Relaxed structures: NaAgIn2Se4

The Na and In atoms of NaAgIn2Se4 were arranged in different patterns on the sites that they share. All patterns used one cell of 16 atoms with 6 of these sites, and the atoms and the lattice relaxed.

NaAgIn2Se4 (C2), relaxed in PBEsol (VASP):
{"group": "C2", "cell": {"a": 8.901, "b": 11.605, "c": 6.295, "beta": 134.99}, "sites": [["Ag", "2b", 0, 0.2499, 0.5], ["In", "2a", 0, 0.5, 0], ["In", "2b", 0, 0.75, 0.5], ["Na", "2a", 0, 0.0001, 0], ["Se", "4c", 0.234, 0.631, 0.4718], ["Se", "4c", 0.2379, 0.3689, 0.0039]]}

NaAgIn2Se4 (Fmm2), relaxed in PBEsol (VASP):
{"group": "Fmm2", "cell": {"a": 8.348, "b": 8.352, "c": 13.121}, "sites": [["Ag", "4a", 0, 0, 0.75], ["In", "8b", 0.25, 0.25, 0], ["Na", "4a", 0, 0, 0.25], ["Se", "8c", 0, 0.2378, 0.8811], ["Se", "8d", 0.2378, 0, 0.6188]]}
